Relaxed structures: Hg3Zn2Se5

In Hg3Zn2Se5, every Zn atom was replaced by Be, Mg, Cd or Pb. Each began in the structure of Hg3Zn2Se5, and the atoms and the lattice relaxed within its symmetry.

Hg3Zn2Se5 (R3m), relaxed in optPBE-vdW (VASP):
{"group": "R3m", "cell": {"a": 4.287, "c": 53.235}, "sites": [["Hg", "3a", 0, 0, 0.1992], ["Hg", "3a", 0, 0, 0.6032], ["Hg", "3a", 0, 0, 0.795], ["Se", "3a", 0, 0, 0.1486], ["Se", "3a", 0, 0, 0.3502], ["Se", "3a", 0, 0, 0.5527], ["Se", "3a", 0, 0, 0.7442], ["Se", "3a", 0, 0, 0.9565], ["Zn", "3a", 0, 0, 0.0032], ["Zn", "3a", 0, 0, 0.3972]]}

Hg3Be2Se5 (R3m), relaxed in PBEsol (our DFT code):
{"group": "R3m", "cell": {"a": 4.013, "c": 51.08}, "sites": [["Be", "3a", 0, 0, 0.6058], ["Be", "3a", 0, 0, 0.9948], ["Hg", "3a", 0, 0, 0.2096], ["Hg", "3a", 0, 0, 0.3943], ["Hg", "3a", 0, 0, 0.8019], ["Se", "3a", 0, 0, 0.0374], ["Se", "3a", 0, 0, 0.2604], ["Se", "3a", 0, 0, 0.4446], ["Se", "3a", 0, 0, 0.649], ["Se", "3a", 0, 0, 0.8522]]}

Hg3Be2Se5 (R3m), relaxed in optPBE-vdW (VASP):
{"group": "R3m", "cell": {"a": 4.086, "c": 52.567}, "sites": [["Be", "3a", 0, 0, 0.0052], ["Be", "3a", 0, 0, 0.3936], ["Hg", "3a", 0, 0, 0.1979], ["Hg", "3a", 0, 0, 0.6059], ["Hg", "3a", 0, 0, 0.7898], ["Se", "3a", 0, 0, 0.1478], ["Se", "3a", 0, 0, 0.3513], ["Se", "3a", 0, 0, 0.5558], ["Se", "3a", 0, 0, 0.7392], ["Se", "3a", 0, 0, 0.9635]]}

Hg3Mg2Se5 (R3m), relaxed in PBEsol (our DFT code):
{"group": "R3m", "cell": {"a": 4.295, "c": 52.17}, "sites": [["Hg", "3a", 0, 0, 0.2], ["Hg", "3a", 0, 0, 0.6016], ["Hg", "3a", 0, 0, 0.798], ["Mg", "3a", 0, 0, 0.0017], ["Mg", "3a", 0, 0, 0.3993], ["Se", "3a", 0, 0, 0.1492], ["Se", "3a", 0, 0, 0.3499], ["Se", "3a", 0, 0, 0.5509], ["Se", "3a", 0, 0, 0.747], ["Se", "3a", 0, 0, 0.9523]]}

Hg3Mg2Se5 (R3m), relaxed in optPBE-vdW (VASP):
{"group": "R3m", "cell": {"a": 4.374, "c": 53.47}, "sites": [["Hg", "3a", 0, 0, 0.203], ["Hg", "3a", 0, 0, 0.3979], ["Hg", "3a", 0, 0, 0.8002], ["Mg", "3a", 0, 0, 0.6012], ["Mg", "3a", 0, 0, 0.9976], ["Se", "3a", 0, 0, 0.0463], ["Se", "3a", 0, 0, 0.2541], ["Se", "3a", 0, 0, 0.4486], ["Se", "3a", 0, 0, 0.65], ["Se", "3a", 0, 0, 0.8511]]}

Hg3Cd2Se5 (R3m), relaxed in r2SCAN (our DFT code):
{"group": "R3m", "cell": {"a": 4.362, "c": 53.311}, "sites": [["Cd", "3a", 0, 0, 0.6001], ["Cd", "3a", 0, 0, 0.9996], ["Hg", "3a", 0, 0, 0.2005], ["Hg", "3a", 0, 0, 0.3996], ["Hg", "3a", 0, 0, 0.8], ["Se", "3a", 0, 0, 0.0494], ["Se", "3a", 0, 0, 0.2507], ["Se", "3a", 0, 0, 0.4498], ["Se", "3a", 0, 0, 0.6501], ["Se", "3a", 0, 0, 0.8502]]}

Hg3Cd2Se5 (R3m), relaxed in PBEsol (our DFT code):
{"group": "R3m", "cell": {"a": 4.327, "c": 52.849}, "sites": [["Cd", "3a", 0, 0, 0.6002], ["Cd", "3a", 0, 0, 0.9996], ["Hg", "3a", 0, 0, 0.2004], ["Hg", "3a", 0, 0, 0.3996], ["Hg", "3a", 0, 0, 0.8], ["Se", "3a", 0, 0, 0.0495], ["Se", "3a", 0, 0, 0.2507], ["Se", "3a", 0, 0, 0.4498], ["Se", "3a", 0, 0, 0.6501], ["Se", "3a", 0, 0, 0.8502]]}

Hg3Cd2Se5 (R3m), relaxed in optPBE-vdW (VASP):
{"group": "R3m", "cell": {"a": 4.439, "c": 54.24}, "sites": [["Cd", "3a", 0, 0, 0.6003], ["Cd", "3a", 0, 0, 0.9994], ["Hg", "3a", 0, 0, 0.2006], ["Hg", "3a", 0, 0, 0.3995], ["Hg", "3a", 0, 0, 0.8], ["Se", "3a", 0, 0, 0.0492], ["Se", "3a", 0, 0, 0.251], ["Se", "3a", 0, 0, 0.4497], ["Se", "3a", 0, 0, 0.6501], ["Se", "3a", 0, 0, 0.8502]]}

Hg3Pb2Se5 (R3m), unstable to distortion according to a learned potential, relaxed in PBEsol (our DFT code):
{"group": "R3m", "cell": {"a": 4.354, "c": 58.883}, "sites": [["Hg", "3a", 0, 0, 0.193], ["Hg", "3a", 0, 0, 0.4072], ["Hg", "3a", 0, 0, 0.8001], ["Pb", "3a", 0, 0, 0.0063], ["Pb", "3a", 0, 0, 0.5963], ["Se", "3a", 0, 0, 0.0596], ["Se", "3a", 0, 0, 0.2394], ["Se", "3a", 0, 0, 0.4531], ["Se", "3a", 0, 0, 0.6488], ["Se", "3a", 0, 0, 0.8463]]}

Hg3Pb2Se5 (R3m), unstable to distortion according to a learned potential, relaxed in optPBE-vdW (VASP):
{"group": "R3m", "cell": {"a": 4.475, "c": 60.118}, "sites": [["Hg", "3a", 0, 0, 0.2], ["Hg", "3a", 0, 0, 0.5934], ["Hg", "3a", 0, 0, 0.8067], ["Pb", "3a", 0, 0, 0.4035], ["Pb", "3a", 0, 0, 0.994], ["Se", "3a", 0, 0, 0.1535], ["Se", "3a", 0, 0, 0.3509], ["Se", "3a", 0, 0, 0.5471], ["Se", "3a", 0, 0, 0.7596], ["Se", "3a", 0, 0, 0.9412]]}

Hg3Pb2Se5 (R3m), unstable to distortion according to a learned potential, relaxed in LDA (CP2K):
{"group": "R3m", "cell": {"a": 4.296, "c": 58.415}, "sites": [["Hg", "3a", 0, 0, 0.1997], ["Hg", "3a", 0, 0, 0.593], ["Hg", "3a", 0, 0, 0.8065], ["Pb", "3a", 0, 0, 0.4034], ["Pb", "3a", 0, 0, 0.9939], ["Se", "3a", 0, 0, 0.1538], ["Se", "3a", 0, 0, 0.3513], ["Se", "3a", 0, 0, 0.5472], ["Se", "3a", 0, 0, 0.7601], ["Se", "3a", 0, 0, 0.941]]}

Hg3Cd2Se5 (R3m), held on the lattice of Hg3Zn2Se5, relaxed in r2SCAN (our DFT code):
{"group": "R3m", "cell": {"a": 4.208, "c": 52.256}, "sites": [["Cd", "3a", 0, 0, 0.0003], ["Cd", "3a", 0, 0, 0.3996], ["Hg", "3a", 0, 0, 0.1996], ["Hg", "3a", 0, 0, 0.6001], ["Hg", "3a", 0, 0, 0.7991], ["Se", "3a", 0, 0, 0.1501], ["Se", "3a", 0, 0, 0.3502], ["Se", "3a", 0, 0, 0.5505], ["Se", "3a", 0, 0, 0.7495], ["Se", "3a", 0, 0, 0.951]]}

Hg3Cd2Se5 (R3m), held on the lattice of Hg3Zn2Se5, relaxed in PBEsol (our DFT code):
{"group": "R3m", "cell": {"a": 4.183, "c": 51.789}, "sites": [["Cd", "3a", 0, 0, 0.6004], ["Cd", "3a", 0, 0, 0.9997], ["Hg", "3a", 0, 0, 0.2008], ["Hg", "3a", 0, 0, 0.3998], ["Hg", "3a", 0, 0, 0.8003], ["Se", "3a", 0, 0, 0.0491], ["Se", "3a", 0, 0, 0.2506], ["Se", "3a", 0, 0, 0.4495], ["Se", "3a", 0, 0, 0.6499], ["Se", "3a", 0, 0, 0.85]]}

Hg3Cd2Se5 (R3m), held on the lattice of Hg3Zn2Se5, relaxed in optPBE-vdW (VASP):
{"group": "R3m", "cell": {"a": 4.287, "c": 53.235}, "sites": [["Cd", "3a", 0, 0, 0.6005], ["Cd", "3a", 0, 0, 0.9996], ["Hg", "3a", 0, 0, 0.201], ["Hg", "3a", 0, 0, 0.3998], ["Hg", "3a", 0, 0, 0.8004], ["Se", "3a", 0, 0, 0.0488], ["Se", "3a", 0, 0, 0.2508], ["Se", "3a", 0, 0, 0.4494], ["Se", "3a", 0, 0, 0.6498], ["Se", "3a", 0, 0, 0.85]]}
